Relaxed structures: MoVTe4

One point defect at a time was put into MoVTe4: Te vacancy (site 2 of 4); Mo-on-Te antisite (site 3 of 4); Te vacancy (site 4 of 4). The perfect cell has 36 atoms. Its lattice was held, and the atoms relaxed.

A neutral Te vacancy (site 2 of 4) in MoVTe4 (P-3m1), 36-atom cell, spin-polarized, relaxed in r2SCAN+rVV10:
{"group": "P31m", "cell": {"a": 6.187, "c": 28.17}, "sites": [["Mo", "1a", 0, 0, 0.6215], ["Mo", "2b", "1/3", "2/3", 0.6221], ["Mo", "3c", 0, 0.3332, 0.3726], ["Te", "1a", 0, 0, 0.3093], ["Te", "1a", 0, 0, 0.436], ["Te", "1a", 0, 0, 0.8737], ["Te", "2b", "1/3", "2/3", 0.3094], ["Te", "2b", "1/3", "2/3", 0.4359], ["Te", "2b", "1/3", "2/3", 0.8046], ["Te", "2b", "1/3", "2/3", 0.9426], ["Te", "3c", 0, 0.3315, 0.0629], ["Te", "3c", 0, 0.3319, 0.6851], ["Te", "3c", 0, 0.334, 0.5586], ["Te", "3c", 0, 0.3343, 0.1865], ["V", "1a", 0, 0, 0.1253], ["V", "2b", "1/3", "2/3", 0.1244], ["V", "3c", 0, 0.4285, 0.8736]]}

A neutral Te vacancy (site 2 of 4) in MoVTe4 (P-3m1), 36-atom cell, spin-polarized, relaxed in rVV10:
{"group": "P31m", "cell": {"a": 6.278, "c": 28.137}, "sites": [["Mo", "1a", 0, 0, 0.6219], ["Mo", "2b", "1/3", "2/3", 0.6225], ["Mo", "3c", 0, 0.6667, 0.3726], ["Te", "1a", 0, 0, 0.3081], ["Te", "1a", 0, 0, 0.4371], ["Te", "1a", 0, 0, 0.8739], ["Te", "2b", "1/3", "2/3", 0.3081], ["Te", "2b", "1/3", "2/3", 0.437], ["Te", "2b", "1/3", "2/3", 0.8044], ["Te", "2b", "1/3", "2/3", 0.9434], ["Te", "3c", 0, 0.6657, 0.1867], ["Te", "3c", 0, 0.6659, 0.5579], ["Te", "3c", 0, 0.6684, 0.6868], ["Te", "3c", 0, 0.6687, 0.0614], ["V", "1a", 0, 0, 0.1247], ["V", "2b", "1/3", "2/3", 0.1237], ["V", "3c", 0, 0.5734, 0.8739]]}

A neutral Mo-on-Te antisite (site 3 of 4) in MoVTe4 (P-3m1), 36-atom cell, spin-polarized, relaxed in r2SCAN+rVV10 (doubtful):
{"group": "P31m", "cell": {"a": 6.187, "c": 28.17}, "sites": [["Mo", "1a", 0, 0, 0.6242], ["Mo", "1a", 0, 0, 0.8337], ["Mo", "2b", "1/3", "2/3", 0.6251], ["Mo", "3c", 0, 0.3332, 0.3743], ["Te", "1a", 0, 0, 0.3108], ["Te", "1a", 0, 0, 0.4376], ["Te", "1a", 0, 0, 0.9274], ["Te", "2b", "1/3", "2/3", 0.3109], ["Te", "2b", "1/3", "2/3", 0.4375], ["Te", "2b", "1/3", "2/3", 0.8087], ["Te", "2b", "1/3", "2/3", 0.9411], ["Te", "3c", 0, 0.3309, 0.6881], ["Te", "3c", 0, 0.3316, 0.063], ["Te", "3c", 0, 0.334, 0.1866], ["Te", "3c", 0, 0.3345, 0.5614], ["V", "1a", 0, 0, 0.1254], ["V", "2b", "1/3", "2/3", 0.1245], ["V", "3c", 0, 0.3771, 0.8752]]}

A neutral Mo-on-Te antisite (site 3 of 4) in MoVTe4 (P-3m1), 36-atom cell, spin-polarized, relaxed in rVV10:
{"group": "P31m", "cell": {"a": 6.278, "c": 28.137}, "sites": [["Mo", "1a", 0, 0, 0.6253], ["Mo", "1a", 0, 0, 0.8352], ["Mo", "2b", "1/3", "2/3", 0.6264], ["Mo", "3c", 0, 0.6668, 0.374], ["Te", "1a", 0, 0, 0.3093], ["Te", "1a", 0, 0, 0.4385], ["Te", "1a", 0, 0, 0.9307], ["Te", "2b", "1/3", "2/3", 0.3094], ["Te", "2b", "1/3", "2/3", 0.4384], ["Te", "2b", "1/3", "2/3", 0.8095], ["Te", "2b", "1/3", "2/3", 0.9404], ["Te", "3c", 0, 0.6653, 0.5614], ["Te", "3c", 0, 0.6659, 0.1861], ["Te", "3c", 0, 0.6681, 0.0608], ["Te", "3c", 0, 0.6695, 0.6905], ["V", "1a", 0, 0, 0.124], ["V", "2b", "1/3", "2/3", 0.1232], ["V", "3c", 0, 0.6401, 0.8747]]}

A neutral Te vacancy (site 4 of 4) in MoVTe4 (P-3m1), 36-atom cell, spin-polarized, relaxed in r2SCAN+rVV10:
{"group": "P31m", "cell": {"a": 6.187, "c": 28.17}, "sites": [["Mo", "1a", 0, 0, 0.3737], ["Mo", "2b", "1/3", "2/3", 0.3743], ["Mo", "3c", 0, 0.5729, 0.6273], ["Te", "1a", 0, 0, 0.0647], ["Te", "1a", 0, 0, 0.1883], ["Te", "1a", 0, 0, 0.6271], ["Te", "2b", "1/3", "2/3", 0.0648], ["Te", "2b", "1/3", "2/3", 0.1883], ["Te", "2b", "1/3", "2/3", 0.5568], ["Te", "2b", "1/3", "2/3", 0.6979], ["Te", "3c", 0, 0.6658, 0.9412], ["Te", "3c", 0, 0.6659, 0.3108], ["Te", "3c", 0, 0.6684, 0.4373], ["Te", "3c", 0, 0.6688, 0.8177], ["V", "1a", 0, 0, 0.8802], ["V", "2b", "1/3", "2/3", 0.8791], ["V", "3c", 0, 0.6667, 0.1265]]}

A neutral Te vacancy (site 4 of 4) in MoVTe4 (P-3m1), 36-atom cell, spin-polarized, relaxed in rVV10:
{"group": "P31m", "cell": {"a": 6.278, "c": 28.137}, "sites": [["Mo", "1a", 0, 0, 0.3736], ["Mo", "2b", "1/3", "2/3", 0.3744], ["Mo", "3c", 0, 0.4275, 0.6276], ["Te", "1a", 0, 0, 0.0634], ["Te", "1a", 0, 0, 0.1887], ["Te", "1a", 0, 0, 0.6276], ["Te", "2b", "1/3", "2/3", 0.0635], ["Te", "2b", "1/3", "2/3", 0.1886], ["Te", "2b", "1/3", "2/3", 0.5559], ["Te", "2b", "1/3", "2/3", 0.6995], ["Te", "3c", 0, 0.331, 0.817], ["Te", "3c", 0, 0.3312, 0.4385], ["Te", "3c", 0, 0.3342, 0.3096], ["Te", "3c", 0, 0.3343, 0.9421], ["V", "1a", 0, 0, 0.8804], ["V", "2b", "1/3", "2/3", 0.8793], ["V", "3c", 0, 0.3333, 0.126]]}
